Trigonal CaFe2TiO6 from first principles

CaFe2TiO6 was built from BaFe2HfO6 (R32; itself made from LaAlO3 by substitution) by replacing Hf by Ti, then replacing Ba by Ca.

How was it computed?
We optimised the atoms and lattice with plane-wave PBEsol in VASP, keeping the symmetry. We then ran the hybrid HSE06 (VASP) and local-orbital PBE+U (SIESTA; U = 3.5 eV on Fe 3d, U = 3 eV on Ti 3d) on the result.

Computing times, on virtual CPUs of a shared server
Method | k-points | One run
PBEsol (VASP) | 6×6×6 | not given
PBE+U (SIESTA) | 6×6×6 | 2.5 min on 4 CPUs
TPSS (VASP) | 6×6×6 | not given
HSE06 (VASP) | 3×3×3 | not given
One run is the wall time to compute the 10-atom cell from scratch, at fixed geometry with those k-points, plus any analysis of its bands, orbitals and charges, which differs between methods.

In PBE+U, the valence edge lies off the points of symmetry and was only roughly located, which at times puts the hole mass 10% or more off. Bulk CaFe2TiO6 was computed with one antiparallel order, which can lower its symmetry. At its relaxed geometry under PBEsol, the parallel order ends about 320 meV per magnetic atom higher, and no other order was tried.

Where are the atoms?
The crystal is trigonal (R3). Its primitive cell in fractional coordinates:
a, b, c = 5.488, 5.488, 5.488 Å; α, β, γ = 56.29°, 56.29°, 56.29°
O 0.6521 0.9824 0.3352
O 0.9824 0.3352 0.6521
O 0.3352 0.6521 0.9824
O 0.9099 0.4573 0.0798
O 0.0798 0.9099 0.4573
O 0.4573 0.0798 0.9099
Fe 0.7505 0.7505 0.7505
Fe 0.2566 0.2566 0.2566
Ca 0.5285 0.5285 0.5285
Ti 0.0477 0.0477 0.0477

What does the calculation predict?
Property | Method and value
Band gap (eV) | PBEsol gives 0.63, HSE06 gives 3.29, PBE+U gives 2.04
Formation energy (eV/atom) | PBEsol gives −2.229
Volume per atom (Å³) | PBEsol gives 10.68
Harmonic-mean hole mass (m_e) | PBE+U gives 3.16

In PBEsol the valence edge is mainly Fe d and O p; the conduction edge is mainly Fe d. In Quantum ESPRESSO, PBEsol gives a band gap of 0.74 eV.

What is known of its stability?
At 0 K, the machine-learned potential MACE-MPA-0 finds no imaginary vibration in a supercell of 80 atoms.